Relaxed structures: Sn3GeS3Se5

In Sn3GeS3Se5, one Se atom in 10 (site 1 of 5) was replaced by Cl, Br or Te. All runs used one cell of 24 atoms, in which the atoms and the lattice relaxed.

Sn3GeS3Se5 (Pm), relaxed in r2SCAN+D3(BJ):
{"group": "Pm", "cell": {"a": 6.418, "b": 3.713, "c": 12.245, "beta": 90.06}, "sites": [["Ge", "1a", 0.001, 0, 0.002], ["S", "1a", 0.3283, 0, 0.3785], ["S", "1a", 0.6887, 0, 0.114], ["S", "1b", 0.8511, 0.5, 0.8897], ["Se", "1a", 0.323, 0, 0.8751], ["Se", "1a", 0.6625, 0, 0.6288], ["Se", "1b", 0.1595, 0.5, 0.6276], ["Se", "1b", 0.1615, 0.5, 0.1245], ["Se", "1b", 0.8256, 0.5, 0.3654], ["Sn", "1a", 0.9956, 0, 0.4961], ["Sn", "1b", 0.4926, 0.5, 0.4979], ["Sn", "1b", 0.5107, 0.5, 0.0002]]}

Sn3GeS3Se5 (Pm), relaxed in rVV10:
{"group": "Pm", "cell": {"a": 6.586, "b": 3.817, "c": 11.934, "beta": 90.28}, "sites": [["Ge", "1a", 0.0005, 0, 0.997], ["S", "1a", 0.3311, 0, 0.6269], ["S", "1a", 0.6864, 0, 0.881], ["S", "1b", 0.8513, 0.5, 0.1153], ["Se", "1a", 0.3244, 0, 0.1318], ["Se", "1a", 0.6626, 0, 0.364], ["Se", "1b", 0.1564, 0.5, 0.3671], ["Se", "1b", 0.1623, 0.5, 0.8684], ["Se", "1b", 0.8249, 0.5, 0.6414], ["Sn", "1a", 0.9961, 0, 0.5056], ["Sn", "1b", 0.4924, 0.5, 0.5009], ["Sn", "1b", 0.5114, 0.5, 0.0005]]}

Sn3GeS3Se5 (Pm), relaxed in HSE06+D3(BJ):
{"group": "Pm", "cell": {"a": 6.344, "b": 3.67, "c": 11.778, "beta": 90.09}, "sites": [["Ge", "1a", 0.0011, 0, 0.0016], ["S", "1a", 0.3296, 0, 0.3745], ["S", "1a", 0.6888, 0, 0.1175], ["S", "1b", 0.8509, 0.5, 0.8862], ["Se", "1a", 0.3216, 0, 0.8709], ["Se", "1a", 0.6636, 0, 0.634], ["Se", "1b", 0.1591, 0.5, 0.6319], ["Se", "1b", 0.1613, 0.5, 0.1281], ["Se", "1b", 0.8248, 0.5, 0.361], ["Sn", "1a", 0.9958, 0, 0.4956], ["Sn", "1b", 0.4931, 0.5, 0.4986], ["Sn", "1b", 0.5102, 0.5, 0.0002]]}

Cl substituting for Se (site 1 of 5) in Sn3GeS3Se5 (Pm), 1 in 10, relaxed in r2SCAN+D3(BJ):
24
Lattice="-6.4189 3.7199 -0.0197 6.4189 3.7199 0.0197 -0.0337 -3.7199 -12.2638" pbc="T T T"
Sn 3.096 -1.86 -12.24
Ge -0.04 0.003 -12.24
Sn 3.098 1.86 -12.246
Ge -0.04 3.717 -12.24
S -4.446 0.001 -10.862
S 1.973 -0.001 -10.842
Se -1.085 -1.86 -10.746
Se -1.086 1.86 -10.749
Cl -5.309 1.86 -7.759
Se 1.091 1.86 -7.823
S -2.108 0.023 -7.657
S -2.108 3.697 -7.657
Sn 3.252 1.86 -6.211
Sn -0.017 0.075 -6.139
Sn -3.092 1.86 -6.114
Sn -0.017 3.645 -6.139
Se 2.146 -0.009 -4.592
Se 5.41 1.86 -4.605
Se 2.146 3.729 -4.592
Se -1.025 1.86 -4.467
Se -2.115 3.726 -1.542
Se 4.304 3.714 -1.523
S 0.961 1.86 -1.344
S 0.959 5.58 -1.346

Cl substituting for Se (site 1 of 5) in Sn3GeS3Se5 (Pm), 1 in 10, relaxed in rVV10:
24
Lattice="-6.6241 3.8172 0.0004 6.6241 3.8172 -0.0004 0.0021 -3.8172 -11.8081" pbc="T T T"
Sn 3.233 -1.909 -11.793
Ge 0.016 0.006 -11.776
Ge 0.016 3.811 -11.776
S -4.528 -0.004 -10.369
S 2.097 0.004 -10.369
Se -1.09 -1.909 -10.245
Se -1.081 1.909 -10.239
Cl -5.456 1.909 -7.554
Se 1.153 1.909 -7.647
S -2.192 0.026 -7.445
S -2.192 3.791 -7.445
Sn 3.361 1.909 -5.972
Sn -0.008 0.076 -5.929
Sn -3.179 1.909 -5.855
Sn -0.008 3.741 -5.929
Se 5.604 1.909 -4.372
Se 2.215 -0.019 -4.322
Se 2.215 3.837 -4.322
Se -1.033 1.909 -4.215
Se -2.188 3.832 -1.581
Se 4.436 3.803 -1.581
S 1.015 1.909 -1.382
S 1.008 5.726 -1.384
Sn 3.237 5.726 -0.004

Cl substituting for Se (site 1 of 5) in Sn3GeS3Se5 (Pm), 1 in 10, relaxed in HSE06+D3(BJ):
24
Lattice="-6.3654 3.6651 -0.0095 6.3654 3.6651 0.0095 -0.0155 -3.6651 -11.7771" pbc="T T T"
Sn 3.096 -1.833 -11.759
Ge -0.016 0.004 -11.77
Sn 3.1 1.833 -11.768
Ge -0.016 3.661 -11.77
S -4.392 0 -10.387
S 1.974 0 -10.378
Se -1.046 -1.833 -10.277
Se -1.051 1.833 -10.278
Se 1.08 1.833 -7.567
Cl -5.246 1.833 -7.493
S -2.102 0.04 -7.391
S -2.102 3.625 -7.391
Sn -0.015 0.072 -5.9
Sn -3.062 1.833 -5.851
Sn 3.219 1.833 -5.944
Sn -0.015 3.593 -5.9
Se 5.38 1.833 -4.369
Se 2.121 -0.029 -4.341
Se 2.121 3.694 -4.341
Se -1.013 1.833 -4.227
Se -2.081 3.673 -1.536
Se 4.285 3.657 -1.527
S 0.968 1.833 -1.353
S 0.962 5.498 -1.352

Br substituting for Se (site 1 of 5) in Sn3GeS3Se5 (Pm), 1 in 10, relaxed in r2SCAN+D3(BJ):
24
Lattice="-6.4282 3.7272 -0.0345 6.4282 3.7272 0.0345 -0.0603 -3.7272 -12.3579" pbc="T T T"
Ge -0.081 0.004 -12.349
Ge 6.347 -0.004 -12.314
S -4.494 -0.007 -10.989
S 1.935 0.007 -10.954
Se -1.139 -1.864 -10.863
Se -1.13 1.864 -10.856
Br -5.31 1.864 -7.959
Se 1.089 1.864 -7.832
S -2.1 0.026 -7.674
S -2.1 3.701 -7.674
Sn -0.018 0.077 -6.151
Sn 3.258 1.864 -6.225
Sn -0.018 3.65 -6.151
Sn -3.095 1.864 -6.139
Se 2.148 -0.008 -4.605
Se 5.411 1.864 -4.608
Se 2.148 3.735 -4.605
Se -1.033 1.864 -4.484
Se -2.127 3.736 -1.564
Se 4.301 3.719 -1.529
S 0.952 1.864 -1.354
S 0.947 5.591 -1.36
Sn 3.121 1.864 0.017
Sn 3.122 5.591 -0.003

Br substituting for Se (site 1 of 5) in Sn3GeS3Se5 (Pm), 1 in 10, relaxed in rVV10:
24
Lattice="-6.6293 3.8238 -0.0069 6.6293 3.8238 0.0069 -0.0115 -3.8238 -11.9177" pbc="T T T"
Sn 3.215 -1.912 -11.913
Ge -0.01 0.007 -11.905
Ge -0.01 3.817 -11.905
S -4.552 -0.017 -10.513
S 2.077 0.017 -10.506
Se -1.133 -1.912 -10.384
Se -1.104 1.912 -10.362
Br -5.451 1.912 -7.75
Se 1.151 1.912 -7.66
S -2.181 0.029 -7.462
S -2.181 3.795 -7.462
Sn 3.369 1.912 -5.997
Sn -0.007 0.078 -5.941
Sn -3.176 1.912 -5.874
Sn -0.007 3.746 -5.941
Se 5.603 1.912 -4.382
Se 2.222 -0.013 -4.338
Se 2.222 3.836 -4.338
Se -1.034 1.912 -4.229
Se -2.195 3.846 -1.608
Se 4.434 3.802 -1.601
S 1.008 1.912 -1.396
S 0.992 5.736 -1.41
Sn 3.227 5.736 -0.047

Te substituting for Se (site 1 of 5) in Sn3GeS3Se5 (Pm), 1 in 10, relaxed in r2SCAN+D3(BJ):
24
Lattice="-6.4445 3.7343 -0.0175 6.4445 3.7343 0.0175 -0.0318 -3.7343 -12.3797" pbc="T T T"
S -4.485 -0.011 -11.046
S 1.96 0.011 -11.029
Se -1.107 -1.867 -10.904
Se -1.089 1.867 -10.89
Te -5.316 1.867 -8.036
Se 1.121 1.867 -7.769
S -2.107 0.002 -7.615
S -2.107 3.732 -7.615
Sn 0.022 0.008 -6.175
Sn -3.163 1.867 -6.162
Sn 3.271 1.867 -6.154
Sn 0.022 3.726 -6.175
Se 2.173 0.003 -4.55
Se -1.03 1.867 -4.568
Se 5.412 1.867 -4.555
Se 2.173 3.732 -4.55
Se -2.09 3.742 -1.572
Se 4.354 3.727 -1.554
S 0.946 1.867 -1.375
S 0.938 5.601 -1.386
Sn 3.136 5.601 -0.052
Sn 3.139 1.867 -0.025
Ge -0.024 3.736 -0.012
Ge 6.421 3.732 0.006

Te substituting for Se (site 1 of 5) in Sn3GeS3Se5 (Pm), 1 in 10, relaxed in rVV10:
24
Lattice="-6.6215 3.8318 0.017 6.6215 3.8318 -0.017 0.0328 -3.8318 -12.0559" pbc="T T T"
Ge 0.024 0.002 -12.054
Ge 6.646 -0.002 -12.071
S -4.507 -0.017 -10.673
S 2.115 0.017 -10.69
Se -1.085 -1.916 -10.525
Se -1.052 1.916 -10.509
Te -5.424 1.916 -7.891
Se 1.18 1.916 -7.662
S -2.158 0.004 -7.47
S -2.158 3.828 -7.47
Sn 0.037 0.008 -6.029
Sn -3.224 1.916 -5.961
Sn 3.384 1.916 -6.006
Sn 0.037 3.824 -6.029
Se 2.249 0.007 -4.354
Se -1.018 1.916 -4.373
Se 5.591 1.916 -4.397
Se 2.249 3.825 -4.354
Se -2.149 3.844 -1.608
Se 4.473 3.82 -1.625
S 0.99 1.916 -1.401
S 0.976 5.748 -1.42
Sn 3.227 5.748 -0.091
Sn 3.234 1.916 -0.045

Te substituting for Se (site 1 of 5) in Sn3GeS3Se5 (Pm), 1 in 10, relaxed in HSE06+D3(BJ):
24
Lattice="-6.3684 3.6896 -0.0109 6.3684 3.6896 0.0109 -0.0201 -3.6896 -11.897" pbc="T T T"
S -4.417 -0.017 -10.566
S 1.951 0.017 -10.555
Se -1.086 -1.845 -10.429
Se -1.061 1.845 -10.412
Te -5.243 1.845 -7.773
Se 1.112 1.845 -7.529
S -2.084 0.005 -7.372
S -2.084 3.684 -7.372
Sn 0.027 0.008 -5.942
Sn -3.123 1.845 -5.91
Sn 3.236 1.845 -5.926
Sn 0.027 3.682 -5.942
Se 2.15 0.007 -4.317
Se -1.008 1.845 -4.339
Se 5.354 1.845 -4.338
Se 2.15 3.682 -4.317
Se -2.057 3.701 -1.556
Se 4.311 3.678 -1.545
S 0.934 1.845 -1.354
S 0.922 5.534 -1.372
Sn 3.102 5.534 -0.06
Sn 3.106 1.845 -0.018
Ge -0.025 3.692 -0.007
Ge 6.343 3.687 0.004
